Relaxed structures: Bi3SbSeTe5

A uniaxial stress strained Bi3SbSeTe5 along [100]. Positive strain is tensile. Indices refer to the conventional cell of the ordered crystal (Pm). The atoms and the rest of the lattice relaxed, so that the only stress is the imposed one.

Bi3SbSeTe5 (Pm), -0.8% uniaxial strain along [100], relaxed in PBE+D3(BJ) (VASP):
{"group": "Pm", "cell": {"a": 7.413, "b": 4.321, "c": 10.325, "beta": 103.53}, "sites": [["Bi", "1a", 0.407, 0, 0.2029], ["Bi", "1a", 0.5993, 0, 0.7908], ["Bi", "1b", 0.1008, 0.5, 0.8081], ["Sb", "1b", 0.8973, 0.5, 0.2088], ["Se", "1a", 0.7911, 0, 0.3534], ["Te", "1a", 0.2014, 0, 0.6277], ["Te", "1a", 0.9978, 0, 0.0138], ["Te", "1b", 0.285, 0.5, 0.3763], ["Te", "1b", 0.5065, 0.5, 0.0008], ["Te", "1b", 0.7139, 0.5, 0.6174]]}

Bi3SbSeTe5 (Pm), -1.6% uniaxial strain along [100], relaxed in PBE+D3(BJ) (VASP):
{"group": "Pm", "cell": {"a": 7.353, "b": 4.329, "c": 10.34, "beta": 103.09}, "sites": [["Bi", "1a", 0.4066, 0, 0.2024], ["Bi", "1a", 0.5993, 0, 0.7903], ["Bi", "1b", 0.101, 0.5, 0.8087], ["Sb", "1b", 0.8976, 0.5, 0.2092], ["Se", "1a", 0.7908, 0, 0.3535], ["Te", "1a", 0.2013, 0, 0.628], ["Te", "1a", 0.9974, 0, 0.014], ["Te", "1b", 0.2849, 0.5, 0.3762], ["Te", "1b", 0.5067, 0.5, 0.0006], ["Te", "1b", 0.7144, 0.5, 0.6171]]}

Bi3SbSeTe5 (Pm), -2.4% uniaxial strain along [100], relaxed in PBE+D3(BJ) (VASP):
{"group": "Pm", "cell": {"a": 7.294, "b": 4.341, "c": 10.349, "beta": 102.61}, "sites": [["Bi", "1a", 0.4065, 0, 0.2019], ["Bi", "1a", 0.5993, 0, 0.7899], ["Bi", "1b", 0.1011, 0.5, 0.8092], ["Sb", "1b", 0.8979, 0.5, 0.2096], ["Se", "1a", 0.7905, 0, 0.3535], ["Te", "1a", 0.201, 0, 0.6283], ["Te", "1a", 0.997, 0, 0.0142], ["Te", "1b", 0.285, 0.5, 0.3762], ["Te", "1b", 0.507, 0.5, 0.0003], ["Te", "1b", 0.7148, 0.5, 0.6169]]}

Bi3SbSeTe5 (Pm), -2.4% uniaxial strain along [100], other dimensions held, relaxed in PBE+D3(BJ) (VASP):
{"group": "Pm", "cell": {"a": 7.293, "b": 4.311, "c": 10.297, "beta": 103.65}, "sites": [["Bi", "1a", 0.4088, 0, 0.2031], ["Bi", "1a", 0.5971, 0, 0.7888], ["Bi", "1b", 0.0994, 0.5, 0.8083], ["Sb", "1b", 0.8997, 0.5, 0.2104], ["Se", "1a", 0.7956, 0, 0.3564], ["Te", "1a", 0.1957, 0, 0.6254], ["Te", "1a", 0.9969, 0, 0.0143], ["Te", "1b", 0.2891, 0.5, 0.3785], ["Te", "1b", 0.5071, 0.5, 0.0004], ["Te", "1b", 0.7105, 0.5, 0.6144]]}
